Relaxed structures: NbWS4

In NbWS4, one S atom in 16 (next to 3 Nb) was replaced by P, Se or Bi. All runs used one cell of 24 atoms, in which the atoms and the lattice relaxed.

Se substituting for S (next to 3 Nb) in NbWS4 (P-6m2), 1 in 16, relaxed in PBE+D3(BJ) (VASP):
{"group": "P3m1", "cell": {"a": 6.46, "c": 12.056}, "sites": [["Nb", "1b", "1/3", "2/3", 0.0023], ["Nb", "3d", 0.3361, 0.168, 0.0027], ["S", "1a", 0, 0, 0.1322], ["S", "1b", "1/3", "2/3", 0.3706], ["S", "1b", "1/3", "2/3", 0.6273], ["S", "3d", 0.0001, 0.5, 0.8704], ["S", "3d", 0.0004, 0.5002, 0.1346], ["S", "3d", 0.3331, 0.1666, 0.3706], ["S", "3d", 0.3339, 0.1669, 0.6269], ["Se", "1a", 0, 0, 0.8567], ["W", "1a", 0, 0, 0.4989], ["W", "3d", 0.0002, 0.5001, 0.4988]]}

Bi substituting for S (next to 3 Nb) in NbWS4 (P-6m2), 1 in 16, relaxed in PBE+D3(BJ) (VASP):
{"group": "P3m1", "cell": {"a": 6.377, "c": 12.607}, "sites": [["Bi", "1a", 0, 0, 0.8259], ["Nb", "1b", "1/3", "2/3", 0.0124], ["Nb", "3d", 0.3301, 0.1651, 0.0178], ["S", "1a", 0, 0, 0.1443], ["S", "1b", "1/3", "2/3", 0.3666], ["S", "1b", "1/3", "2/3", 0.6161], ["S", "3d", 0.0037, 0.5019, 0.883], ["S", "3d", 0.3331, 0.1665, 0.367], ["S", "3d", 0.3354, 0.1677, 0.6146], ["S", "3d", 0.5013, 0.0025, 0.1413], ["W", "1a", 0, 0, 0.4912], ["W", "3d", 0.0011, 0.5006, 0.4908]]}
